Relaxed structures: TaV2

In TaV2, every V atom was replaced by Mo or W. Each began in the structure of TaV2, and the atoms and the lattice relaxed within its symmetry.

TaV2 (Fd-3m), relaxed in SOGGA (VASP):
{"group": "Fd-3m", "origin": 2, "cell": {"a": 7.043}, "sites": [["Ta", "8a", 0.125, 0.125, 0.125], ["V", "16d", 0, 0, 0.5]]}

TaV2 (Fd-3m), relaxed in TPSS (VASP):
{"group": "Fd-3m", "origin": 2, "cell": {"a": 7.087}, "sites": [["Ta", "8a", 0.125, 0.125, 0.125], ["V", "16d", 0, 0, 0.5]]}

TaMo2 (Fd-3m), relaxed in SOGGA (VASP):
{"group": "Fd-3m", "origin": 2, "cell": {"a": 7.351}, "sites": [["Mo", "16d", 0, 0, 0.5], ["Ta", "8a", 0.125, 0.125, 0.125]]}

TaMo2 (Fd-3m), relaxed in AM05 (Quantum ESPRESSO):
{"group": "Fd-3m", "origin": 2, "cell": {"a": 7.351}, "sites": [["Mo", "16d", 0, 0, 0.5], ["Ta", "8a", 0.125, 0.125, 0.125]]}

TaMo2 (Fd-3m), relaxed in TPSS (VASP):
{"group": "Fd-3m", "origin": 2, "cell": {"a": 7.411}, "sites": [["Mo", "16d", 0, 0, 0.5], ["Ta", "8a", 0.125, 0.125, 0.125]]}

TaMo2 (Fd-3m), relaxed in HISS (our DFT code):
{"group": "Fd-3m", "origin": 2, "cell": {"a": 7.369}, "sites": [["Mo", "16d", 0, 0, 0.5], ["Ta", "8a", 0.125, 0.125, 0.125]]}

TaW2 (Fd-3m), relaxed in SOGGA (VASP):
{"group": "Fd-3m", "origin": 2, "cell": {"a": 7.412}, "sites": [["Ta", "8a", 0.125, 0.125, 0.125], ["W", "16d", 0, 0, 0.5]]}

TaW2 (Fd-3m), relaxed in AM05 (Quantum ESPRESSO):
{"group": "Fd-3m", "origin": 2, "cell": {"a": 7.412}, "sites": [["Ta", "8a", 0.125, 0.125, 0.125], ["W", "16d", 0, 0, 0.5]]}

TaW2 (Fd-3m), relaxed in TPSS (VASP):
{"group": "Fd-3m", "origin": 2, "cell": {"a": 7.431}, "sites": [["Ta", "8a", 0.125, 0.125, 0.125], ["W", "16d", 0, 0, 0.5]]}

TaW2 (Fd-3m), relaxed in HISS (our DFT code):
{"group": "Fd-3m", "origin": 2, "cell": {"a": 7.432}, "sites": [["Ta", "8a", 0.125, 0.125, 0.125], ["W", "16d", 0, 0, 0.5]]}

TaW2 (Fd-3m), held on the lattice of TaV2, relaxed in r2SCAN (our DFT code):
{"group": "Fd-3m", "origin": 2, "cell": {"a": 7.101}, "sites": [["Ta", "8a", 0.125, 0.125, 0.125], ["W", "16d", 0, 0, 0.5]]}

TaW2 (Fd-3m), held on the lattice of TaV2, relaxed in PBEsol (our DFT code):
{"group": "Fd-3m", "origin": 2, "cell": {"a": 7.051}, "sites": [["Ta", "8a", 0.125, 0.125, 0.125], ["W", "16d", 0, 0, 0.5]]}

TaW2 (Fd-3m), held on the lattice of TaV2, relaxed in SOGGA (VASP):
{"group": "Fd-3m", "origin": 2, "cell": {"a": 7.043}, "sites": [["Ta", "8a", 0.125, 0.125, 0.125], ["W", "16d", 0, 0, 0.5]]}

TaW2 (Fd-3m), held on the lattice of TaV2, relaxed in AM05 (Quantum ESPRESSO):
{"group": "Fd-3m", "origin": 2, "cell": {"a": 7.046}, "sites": [["Ta", "8a", 0.125, 0.125, 0.125], ["W", "16d", 0, 0, 0.5]]}

TaW2 (Fd-3m), held on the lattice of TaV2, relaxed in TPSS (VASP):
{"group": "Fd-3m", "origin": 2, "cell": {"a": 7.087}, "sites": [["Ta", "8a", 0.125, 0.125, 0.125], ["W", "16d", 0, 0, 0.5]]}

TaW2 (Fd-3m), held on the lattice of TaV2, relaxed in HSE06 (our DFT code):
{"group": "Fd-3m", "origin": 2, "cell": {"a": 7.072}, "sites": [["Ta", "8a", 0.125, 0.125, 0.125], ["W", "16d", 0, 0, 0.5]]}

TaW2 (Fd-3m), held on the lattice of TaV2, relaxed in HISS (our DFT code):
{"group": "Fd-3m", "origin": 2, "cell": {"a": 7.053}, "sites": [["Ta", "8a", 0.125, 0.125, 0.125], ["W", "16d", 0, 0, 0.5]]}
